Bi2CN2O2 (P63/mmc)

This crystal was derived from Y2CN2O2 (P63/mmc) by replacing Y by In, then replacing In by Bi.

How was it computed?
VASP relaxed the cell in r2SCAN, with PBE PAW potentials (C, N, O, Bi_d), a 520 eV cutoff, Gaussian smearing of 0.02 eV. That geometry also served for the hybrid HSE06 (VASP). A copy was also relaxed with PBEsol (VASP).

Computing times, on virtual CPUs of a shared Intel Xeon server
Method | k-points | One run
r2SCAN (VASP) | 8×8×2 | 4 min on 2 CPUs
PBEsol (VASP) | 8×8×2 | 4.7 min on 1 CPU
SCAN (VASP) | 8×8×2 | 3.3 min on 8 CPUs
DD-r2SCANH (VASP) | 4×4×1 | 2.4 min on 8 CPUs
HSE06 (VASP) | 5×5×1 | 5.1 min on 12 CPUs
One run is the wall time to compute the 14-atom cell from scratch, at fixed geometry with those k-points, plus any analysis of its bands, orbitals and charges, which differs between methods. One run of DD-r2SCANH (VASP) leaves out the run for its permittivity. Semilocal runs correct the energies, forces and stresses of HSE06 (VASP) for a coarse k-mesh, and a single run's time leaves them out.

Spin-orbit coupling is left out of the properties listed below, though the crystal holds Bi. The formation energy's elemental references include diamond-cubic C. The HSE06 k-mesh is coarse, which can put its gap about 0.05 eV off.

Where are the atoms?
The crystal is hexagonal (P63/mmc). Its primitive cell in fractional coordinates:
a, b, c = 3.912, 3.912, 16.548 Å; α, β, γ = 90°, 90°, 120°
C 0 0 0.25
C 0 0 0.75
N 0 0 0.1756
N 0 0 0.8244
N 0 0 0.6756
N 0 0 0.3244
O 0.3333 0.6667 0.548
O 0.6667 0.3333 0.452
O 0.6667 0.3333 0.048
O 0.3333 0.6667 0.952
Bi 0.3333 0.6667 0.0913
Bi 0.6667 0.3333 0.9087
Bi 0.6667 0.3333 0.5913
Bi 0.3333 0.6667 0.4087

What does the calculation predict?
Method | Band gap (eV) | Formation energy (eV/atom) | Volume per atom (Å³) | Mean static permittivity
r2SCAN | 2.21 | −0.555 | 15.67 | n/a
HSE06 | 2.80 | n/a | n/a | n/a
PBEsol | 1.84 | −0.548 | 15.49 | 32.4

In r2SCAN the gap is indirect; the valence edge is mainly N p, O p and Bi s; the conduction edge is mainly Bi p and O p. GAM in the program VASP disagrees on the mean static permittivity, giving 42.0. Local-orbital LDA in the program SIESTA disagrees on the formation energy, giving −0.706 eV/atom.

What is known of its stability?
At 0 K, PBEsol finds no imaginary vibration at the zone centre.